La3Au3As4 (I-43d)

La3Au3As4 was built from La3Pt3Bi4 (I-43d) by replacing Bi by As, then replacing Pt by Au.

How was it computed?
The geometry is from r2SCAN (our DFT code, 500 eV cutoff) under symmetry constraints. Single-point runs followed with the hybrid HSE03 (our DFT code). Values from PBEsol (our DFT code) follow a separate relaxation.

Computing times, on virtual CPUs of a shared Intel Xeon (Granite Rapids) server
Method | k-points | One run
r2SCAN (our DFT code) | 5×5×5 | 3.6 min on 4 CPUs
r2SCAN (VASP) | 5×5×5 | not given
PBEsol (our DFT code) | 5×5×5 | 3.8 min on 2 CPUs
MS2 (VASP) | 5×5×5 | not given
HSE03 (our DFT code) | 3×3×3 | 4.6 min on 6 CPUs
One run is the wall time to compute the 20-atom cell from scratch, at fixed geometry with those k-points, plus any analysis of its bands, orbitals and charges, which differs between methods.

Where are the atoms?
The crystal is cubic (I-43d). Its primitive cell in extended XYZ format, in Å:
20
Lattice="-4.9166 4.9166 4.9166 4.9166 -4.9166 4.9166 4.9166 4.9166 -4.9166" pbc="T T T"
La 0 2.458 3.687
La 0 7.375 1.229
La 2.458 3.687 0
La 7.375 1.229 0
La 3.687 0 2.458
La 1.229 0 7.375
Au 4.917 -2.458 3.687
Au 4.917 2.458 1.229
Au -2.458 3.687 4.917
Au 2.458 1.229 4.917
Au 3.687 4.917 -2.458
Au 1.229 4.917 2.458
As 0.811 0.811 0.811
As 0.811 -0.811 4.105
As 4.105 0.811 -0.811
As 3.27 3.27 3.27
As -0.811 4.105 0.811
As -1.647 1.647 6.564
As 1.647 6.564 -1.647
As 6.564 -1.647 1.647

What does the calculation predict?
Band gap (eV): r2SCAN gives 0.78, HSE03 gives 1.03, PBEsol gives 0.72
Formation energy (eV/atom): r2SCAN gives −1.066, PBEsol gives −0.943
Volume per atom (Å³): r2SCAN gives 23.77, PBEsol gives 22.90
Harmonic-mean electron mass (m_e): r2SCAN gives 0.196, PBEsol gives 0.325

In r2SCAN the gap is nearly direct; the conduction edge is mainly As p, Au s and As s.

What is known of its stability?
At 0 K, the machine-learned potential MACE-MPA-0 finds no imaginary vibration at the zone centre.